Relaxed structures: Zn2PH

Hydrostatic pressure was applied to Zn2PH. The atoms and the lattice relaxed at each pressure.

Zn2PH (P-6m2), unstable to distortion according to a learned potential, relaxed in PBEsol (VASP):
{"group": "P-6m2", "cell": {"a": 3.964, "c": 4.643}, "sites": [["H", "1b", 0, 0, 0.5], ["P", "1e", "2/3", "1/3", 0], ["Zn", "1a", 0, 0, 0], ["Zn", "1f", "2/3", "1/3", 0.5]]}

Zn2PH (P-6m2), at 2 GPa, relaxed in r2SCAN (VASP):
{"group": "P-6m2", "cell": {"a": 3.95, "c": 4.617}, "sites": [["H", "1b", 0, 0, 0.5], ["P", "1e", "2/3", "1/3", 0], ["Zn", "1a", 0, 0, 0], ["Zn", "1f", "2/3", "1/3", 0.5]]}

Zn2PH (P-6m2), at 2 GPa, relaxed in PBEsol (VASP):
{"group": "P-6m2", "cell": {"a": 3.928, "c": 4.61}, "sites": [["H", "1b", 0, 0, 0.5], ["P", "1e", "2/3", "1/3", 0], ["Zn", "1a", 0, 0, 0], ["Zn", "1f", "2/3", "1/3", 0.5]]}

Zn2PH (P-6m2), at 4 GPa, relaxed in r2SCAN (VASP):
{"group": "P-6m2", "cell": {"a": 3.917, "c": 4.588}, "sites": [["H", "1b", 0, 0, 0.5], ["P", "1e", "2/3", "1/3", 0], ["Zn", "1a", 0, 0, 0], ["Zn", "1f", "2/3", "1/3", 0.5]]}

Zn2PH (P-6m2), at 4 GPa, relaxed in PBEsol (VASP):
{"group": "P-6m2", "cell": {"a": 3.895, "c": 4.579}, "sites": [["H", "1b", 0, 0, 0.5], ["P", "1e", "2/3", "1/3", 0], ["Zn", "1a", 0, 0, 0], ["Zn", "1f", "2/3", "1/3", 0.5]]}

Zn2PH (P-6m2), at 6 GPa, relaxed in r2SCAN (VASP):
{"group": "P-6m2", "cell": {"a": 3.887, "c": 4.56}, "sites": [["H", "1b", 0, 0, 0.5], ["P", "1e", "2/3", "1/3", 0], ["Zn", "1a", 0, 0, 0], ["Zn", "1f", "2/3", "1/3", 0.5]]}

Zn2PH (P-6m2), at 6 GPa, relaxed in PBEsol (VASP):
{"group": "P-6m2", "cell": {"a": 3.865, "c": 4.552}, "sites": [["H", "1b", 0, 0, 0.5], ["P", "1e", "2/3", "1/3", 0], ["Zn", "1a", 0, 0, 0], ["Zn", "1f", "2/3", "1/3", 0.5]]}
